Computed properties of Zr2TaSi6 (C222)

Zr2TaSi6 was derived from Zr2MoSi6 (C222; itself made from Ti2MoSi6 by substitution) by replacing Mo by Ta.

The geometry is from r2SCAN (our DFT code, 500 eV cutoff) under symmetry constraints. Values from PBEsol (our DFT code) follow a separate relaxation.

Computing times, on virtual CPUs of a shared AMD EPYC server
Method | k-points | One run
r2SCAN (our DFT code) | 8×8×5 | 58 s on 1 CPU
PBEsol (our DFT code) | 8×8×5 | 38 s on 1 CPU
r2SCAN+rVV10 (VASP) | 8×8×5 | not given
HSE06 (our DFT code) | 8×8×5 | 75 s on 4 CPUs
One run is the wall time to compute the 9-atom cell from scratch, at fixed geometry with those k-points, plus any analysis of its bands, orbitals and charges, which differs between methods.

The resistivity is only the part that phonons cause in a perfect, ordered crystal, by the Boltzmann equation with harmonic phonons and no thermal expansion. In tests, half of 74 compounds measured 1.1 to 2 times r2SCAN's value, or 1.2 to 2.1 times PBEsol's, in part from their defects. A quarter measured more, carbides often several times as much, and a few about a third less than was computed. Spin-orbit coupling is left out, and can matter with Ta: in tests with Ta, W, Re, Ir and Pt, leaving it out put the resistivity 4 to 36% low. The mean over directions is the inverse of the mean conductivity, and is near a polycrystal's value.

{"space_group": "C222 (No. 21)", "abc_angstrom": [4.896, 8.557, 6.781], "angles": [90, 90, 90], "sites": [["Si", "4g", 0, 0.1613, 0], ["Si", "8l", 0.2358, 0.0768, 0.672], ["Zr", "4k", 0.25, 0.25, 0.3332], ["Ta", "2b", 0, 0.5, 0]]}

At 0 K, r2SCAN finds no imaginary vibration in a supercell of 162 atoms.

Property | r2SCAN | PBEsol
Formation energy (eV/atom) | −0.487 | −0.626
Volume per atom (Å³) | 15.78 | 15.52
Resistivity from phonons at 300 K (mean over directions), in μΩ cm | 16.2 | 15.3
Bulk modulus (GPa) | n/a | 159

It has no band gap in r2SCAN, and the states at the Fermi level are mainly Zr d and Si p. It has none in HSE06 either. VdW-DF2 in the program VASP disagrees on the formation energy, giving −0.135 eV/atom.